Crystal record: Ru2P3 (P63/mmc)

Ru2P3 was derived from Ru2B3 (P63/mmc) by replacing B by P.

Method
We optimised the atoms and lattice with plane-wave PBEsol in VASP, keeping the symmetry. For comparison we relaxed it with the machine-learned potential MACE-MPA-0 and PBE (GPAW).

Computing times, on virtual CPUs of a shared server
Method | k-points | One run
PBEsol (VASP) | 12×12×3 | not given
PBE (GPAW) | 12×12×3 | 2.3 min on 2 CPUs
LAK (VASP) | 12×12×3 | not given
MACE-MPA-0 | n/a | under 1 s on 1 CPU
One run is the wall time to compute the 10-atom cell from scratch, at fixed geometry with those k-points, plus any analysis of its bands, orbitals and charges, which differs between methods.

The cell's proportions changed by 26% as it relaxed. A machine-learned potential finds that this structure, once disturbed, distorts and gains at least 209 meV per atom. The density of states is a broadened average over interpolated bands, and can be 20% or more from the value at the Fermi level itself. PBEsol: This metal's shear constants change too much with the k-mesh or smearing to give. The formation energy's elemental references include orthorhombic P.

Structure
data_Ru2P3
_symmetry_space_group_name_H-M 'P63/mmc'
_symmetry_Int_Tables_number 194
_cell_length_a 3.652
_cell_length_b 3.652
_cell_length_c 12.821
_cell_angle_alpha 90
_cell_angle_beta 90
_cell_angle_gamma 120
loop_
_atom_site_label
_atom_site_fract_x
_atom_site_fract_y
_atom_site_fract_z
P1 0.6667 0.3333 0.25
P2 0.6667 0.3333 0.062
Ru1 0.3333 0.6667 0.1407

Properties
Formation energy (eV/atom): PBEsol gives −0.138, MACE-MPA-0 gives −0.173, PBE gives −0.095
Volume per atom (Å³): PBEsol gives 14.81, MACE-MPA-0 gives 14.62, PBE gives 15.41
Bulk modulus (GPa): PBEsol gives 169
Density of states at E_F (states/eV per atom): PBEsol gives 0.62, PBE gives 0.68

It has no band gap in PBEsol, and the states at the Fermi level are mainly Ru d.

Stability
At 0 K, MACE-MPA-0 finds it unstable against strain.